Relaxed structures: Ca2LaN2

In Ca2LaN2, a fraction x of the La atoms was replaced by Y. Every composition used one cell of 10 atoms with 2 of these sites, and the atoms and the lattice relaxed.

Ca2LaN2 (C2/m), relaxed in r2SCAN:
{"group": "C2/m", "cell": {"a": 6.368, "b": 3.672, "c": 9.769, "beta": 102.56}, "sites": [["Ca", "4i", 0.236, 0, 0.7086], ["La", "2a", 0, 0, 0], ["N", "4i", 0.1125, 0.5, 0.8376]]}

Ca2LaN2 (C2/m), relaxed in PBEsol:
{"group": "C2/m", "cell": {"a": 6.309, "b": 3.639, "c": 9.648, "beta": 102.59}, "sites": [["Ca", "4i", 0.2355, 0, 0.7065], ["La", "2a", 0, 0, 0], ["N", "4i", 0.1124, 0.5, 0.8372]]}

Ca2LaN2 (C2/m), relaxed in HSE12s:
{"group": "C2/m", "cell": {"a": 6.358, "b": 3.668, "c": 9.774, "beta": 102.56}, "sites": [["Ca", "4i", 0.2366, 0, 0.7106], ["La", "2a", 0, 0, 0], ["N", "4i", 0.113, 0.5, 0.839]]}

Ca2LaN2 (C2/m), relaxed in HSE06:
{"group": "C2/m", "cell": {"a": 6.363, "b": 3.67, "c": 9.769, "beta": 102.57}, "sites": [["Ca", "4i", 0.2364, 0, 0.7099], ["La", "2a", 0, 0, 0], ["N", "4i", 0.1129, 0.5, 0.8388]]}

Ca4LaYN4 (P2/m), relaxed in PBEsol:
{"group": "P2/m", "cell": {"a": 6.199, "b": 3.563, "c": 9.527, "beta": 102.67}, "sites": [["Ca", "2m", 0.2322, 0, 0.7104], ["Ca", "2n", 0.2613, 0.5, 0.2924], ["La", "1e", 0.5, 0.5, 0], ["N", "2m", 0.3789, 0, 0.1609], ["N", "2n", 0.1075, 0.5, 0.8461], ["Y", "1a", 0, 0, 0]]}

Ca4LaYN4 (P2/m), relaxed in HSE12s:
{"group": "P2/m", "cell": {"a": 6.242, "b": 3.59, "c": 9.645, "beta": 102.55}, "sites": [["Ca", "2m", 0.2334, 0, 0.7139], ["Ca", "2n", 0.2597, 0.5, 0.288], ["La", "1e", 0.5, 0.5, 0], ["N", "2m", 0.379, 0, 0.1593], ["N", "2n", 0.1082, 0.5, 0.8475], ["Y", "1a", 0, 0, 0]]}

Ca4LaYN4 (P2/m), relaxed in HSE06:
{"group": "P2/m", "cell": {"a": 6.249, "b": 3.593, "c": 9.643, "beta": 102.56}, "sites": [["Ca", "2m", 0.2332, 0, 0.7132], ["Ca", "2n", 0.2599, 0.5, 0.2888], ["La", "1e", 0.5, 0.5, 0], ["N", "2m", 0.3791, 0, 0.1595], ["N", "2n", 0.1083, 0.5, 0.8472], ["Y", "1a", 0, 0, 0]]}

Ca2YN2 (C2/m), relaxed in r2SCAN:
{"group": "C2/m", "cell": {"a": 6.104, "b": 3.52, "c": 9.519, "beta": 102.35}, "sites": [["Ca", "4i", 0.2378, 0, 0.7136], ["N", "4i", 0.1162, 0.5, 0.8488], ["Y", "2a", 0, 0, 0]]}

Ca2YN2 (C2/m), relaxed in PBEsol:
{"group": "C2/m", "cell": {"a": 6.05, "b": 3.49, "c": 9.409, "beta": 102.34}, "sites": [["Ca", "4i", 0.2375, 0, 0.7115], ["N", "4i", 0.1163, 0.5, 0.8481], ["Y", "2a", 0, 0, 0]]}

Ca2YN2 (C2/m), relaxed in HSE12s:
{"group": "C2/m", "cell": {"a": 6.092, "b": 3.513, "c": 9.52, "beta": 102.36}, "sites": [["Ca", "4i", 0.2381, 0, 0.7154], ["N", "4i", 0.1163, 0.5, 0.8495], ["Y", "2a", 0, 0, 0]]}

Ca2YN2 (C2/m), relaxed in HSE06:
{"group": "C2/m", "cell": {"a": 6.1, "b": 3.517, "c": 9.521, "beta": 102.37}, "sites": [["Ca", "4i", 0.2379, 0, 0.7147], ["N", "4i", 0.1162, 0.5, 0.8492], ["Y", "2a", 0, 0, 0]]}
